Relaxed structures: As2Se3

The amount of Te in As2Se3 was varied, by putting it in place of one As atom (3-fold site) in cells of 30, 20 and 10 atoms. In each cell the atoms and the lattice relaxed.

As2Se3 (C2/m), relaxed in LDA (VASP):
{"group": "C2/m", "cell": {"a": 13.039, "b": 3.727, "c": 9.158, "beta": 96.38}, "sites": [["As", "4i", 0.1132, 0, 0.4458], ["As", "4i", 0.1992, 0.5, 0.1391], ["Se", "4i", 0.0281, 0.5, 0.2856], ["Se", "4i", 0.1235, 0, 0.9619], ["Se", "4i", 0.2209, 0.5, 0.6583]]}

Te substituting for As (3-fold site) in As2Se3 (C2/m), 8.33% Te, relaxed in r2SCAN+rVV10 (our DFT code):
30
Lattice="6.8404 -5.7304 0.0086 -6.8404 -5.7304 -0.0086 0.8158 0 -9.4796" pbc="T T T"
Se -1.021 -7.626 -9.178
Se -1.021 -3.835 -9.178
Se 5.85 -5.73 -9.138
As -3.335 -7.678 -8.238
As -3.335 -3.782 -8.238
As 3.564 -5.73 -8.138
Se 0.986 -9.333 -6.783
Se 0.986 -2.128 -6.783
Se 1.025 -5.73 -6.748
Se 4.269 -7.616 -6.327
Se -2.511 -5.73 -6.311
Se 4.269 -3.845 -6.327
As 2.023 -7.576 -5.412
Te -4.873 -5.73 -5.423
As 2.023 -3.884 -5.412
As -1.198 -7.635 -4.049
As 5.608 -5.73 -4.037
As -1.198 -3.825 -4.049
Se -3.439 -7.668 -3.144
Se 3.384 -5.73 -3.09
Se -3.439 -3.792 -3.144
Se -0.226 -9.566 -2.747
Se -0.244 -5.73 -2.721
Se -0.226 -1.894 -2.747
As 4.171 -7.632 -1.297
As -2.703 -5.73 -1.309
As 4.171 -3.829 -1.297
Se 1.85 -7.651 -0.309
Se -5.024 -5.73 -0.313
Se 1.85 -3.81 -0.309

Te substituting for As (3-fold site) in As2Se3 (C2/m), 8.33% Te, relaxed in rVV10 (our DFT code):
30
Lattice="6.7719 -5.871 -0.1457 -6.7719 -5.871 0.1457 1.0218 0 -9.6393" pbc="T T T"
Se 6.048 -5.871 -9.383
Se -0.734 -7.818 -9.273
Se -0.734 -3.924 -9.273
As 3.66 -5.871 -8.36
As -3.142 -7.85 -8.274
As -3.142 -3.892 -8.274
Se 1.089 -9.625 -6.958
Se 1.089 -2.117 -6.958
Se 1.106 -5.871 -6.926
Se 4.414 -7.808 -6.46
Se 4.414 -3.934 -6.46
Se -2.246 -5.871 -6.32
As 2.104 -7.777 -5.524
As 2.104 -3.965 -5.524
Te -4.68 -5.871 -5.297
As 5.629 -5.871 -4.273
As -1.082 -7.835 -4.113
As -1.082 -3.907 -4.113
Se 3.351 -5.871 -3.271
Se -3.389 -7.862 -3.169
Se -3.389 -3.88 -3.169
Se -0.113 -9.803 -2.737
Se -0.127 -5.871 -2.709
Se -0.113 -1.939 -2.737
As 4.184 -7.809 -1.398
As 4.184 -3.933 -1.398
As -2.604 -5.871 -1.264
Se 1.774 -7.839 -0.375
Se 1.774 -3.903 -0.375
Se -5.022 -5.871 -0.224

Te substituting for As (3-fold site) in As2Se3 (C2/m), 12.5% Te, relaxed in r2SCAN+rVV10 (our DFT code):
20
Lattice="6.8382 1.9535 -0.0092 0.0246 7.7291 -0.006 -0.8284 3.8535 9.4659" pbc="T T T"
Se 5.03 1.952 0.312
Se 5.018 5.798 0.288
As 2.724 5.783 1.246
As 2.734 1.988 1.262
Se 0.175 2.139 2.704
Se 0.166 5.58 2.682
Se 3.473 3.88 3.138
Se 3.515 7.73 3.156
Te 1.124 7.777 4.01
As 1.248 3.903 4.08
As 4.818 5.776 5.425
As 4.808 9.652 5.438
Se 2.582 5.792 6.354
Se 2.576 9.67 6.36
Se 5.775 7.731 6.722
Se 5.798 11.589 6.712
As 3.365 7.717 8.137
As 3.345 11.59 8.167
Se 1.033 7.721 9.159
Se 1.036 11.596 9.154

Te substituting for As (3-fold site) in As2Se3 (C2/m), 12.5% Te, relaxed in rVV10 (our DFT code):
20
Lattice="6.7849 2.01 -0.1288 0.0297 7.9343 -0.0066 -0.9845 3.9552 9.6249" pbc="T T T"
Se 5.038 2.014 0.239
Se 5.033 5.947 0.224
As 2.676 2.038 1.229
As 2.67 5.939 1.206
Se 0.071 2.163 2.694
Se 0.055 5.759 2.68
Se 3.431 3.988 3.184
Se 3.522 7.935 3.184
As 1.13 4 4.116
Te 1.06 7.982 4.076
As 4.698 5.926 5.408
As 4.686 9.914 5.422
Se 2.403 5.94 6.368
Se 2.397 9.94 6.375
Se 5.662 7.939 6.763
Se 5.691 11.904 6.759
As 3.221 7.923 8.196
As 3.214 11.906 8.237
Se 0.817 7.925 9.271
Se 0.829 11.912 9.263

Te substituting for As (3-fold site) in As2Se3 (C2/m), 25% Te, relaxed in r2SCAN+rVV10 (our DFT code):
10
Lattice="0 -3.75 0 -6.9445 1.875 0.2047 1.1395 0 -9.5957" pbc="T T T"
Se -0.742 0 -9.264
As -3.009 0 -7.939
Se -5.496 0 -6.85
Se -1.92 -1.875 -6.507
Te -4.845 -1.875 -5.049
As -1.211 0 -4.133
Se -3.571 0 -3.249
Se -0.277 -1.875 -2.751
As -2.87 -1.875 -1.1
Se -5.083 -1.875 -0.114

Te substituting for As (3-fold site) in As2Se3 (C2/m), 25% Te, relaxed in rVV10 (our DFT code):
10
Lattice="0 -3.8901 0 -6.7032 1.945 0.3812 1.3354 0 -9.8823" pbc="T T T"
Se -0.342 0 -9.516
As -2.832 0 -8.17
Se -5.326 0 -6.982
Se -1.833 -1.945 -6.452
Te -4.526 -1.945 -5.136
As -0.919 0 -4.189
Se -3.391 0 -3.268
Se -0.066 -1.945 -2.712
As -2.619 -1.945 -1.068
Se -4.985 -1.945 -0.014

Te substituting for As (3-fold site) in As2Se3 (C2/m), 25% Te, relaxed in LDA (VASP):
10
Lattice="0 -3.7685 0 -6.5675 1.8842 0.2462 1.1479 0 -9.1584" pbc="T T T"
Se -0.468 0 -8.792
As -2.889 0 -7.674
Se -5.395 0 -6.566
Se -1.891 -1.884 -5.965
Te -4.604 -1.884 -4.782
As -0.987 0 -4.045
Se -3.386 0 -2.96
Se -0.126 -1.884 -2.522
As -2.47 -1.884 -1.157
Se -4.883 -1.884 -0.098
